Computed properties of CaY6Li (P-6m2)

CaY6Li was built from MgY6Ag (P-6m2; itself made from La3Ag by substitution) by replacing Mg by Ca, then replacing Ag by Li.

Structure relaxed by PBE in a DFT program. Relaxed separately: the machine-learned potential PET-OMAD-S.

Computing times, on virtual CPUs of a shared Intel Xeon (Granite Rapids) server
Method | k-points | One run
PBE | 6×6×6 | 28 s on 1 CPU
PET-OMAD-S | n/a | under 1 s on 1 CPU
One run is the wall time to compute the 8-atom cell from scratch, at fixed geometry with those k-points, plus any analysis of its bands, orbitals and charges, which differs between methods.

The density of states is a broadened average over interpolated bands, and can be 20% or more from the value at the Fermi level itself.

The crystal is hexagonal (P-6m2). Its primitive cell in POSCAR format:
CaY6Li
1.0
7.2161 0 0
-3.608 6.2493 0
0 0 5.7302
Ca Y Li
1 6 1
Direct
0.6667 0.3333 0
0.3317 0.1659 0.5
0.8341 0.1659 0.5
0.8341 0.6683 0.5
0.6675 0.8338 0
0.1662 0.8338 0
0.1662 0.3325 0
0.3333 0.6667 0.5

Formation energy (eV/atom): PBE gives 0.165, PET-OMAD-S gives 0.146
Volume per atom (Å³): PBE gives 32.30, PET-OMAD-S gives 30.63
Bulk modulus (GPa): PET-OMAD-S gives 30
Density of states at E_F (states/eV per atom): PBE gives 2.05

It has no band gap in PBE.

At 0 K, PET-OMAD-S finds a vibration that is very soft or unstable. In PBE it is unstable against its elements.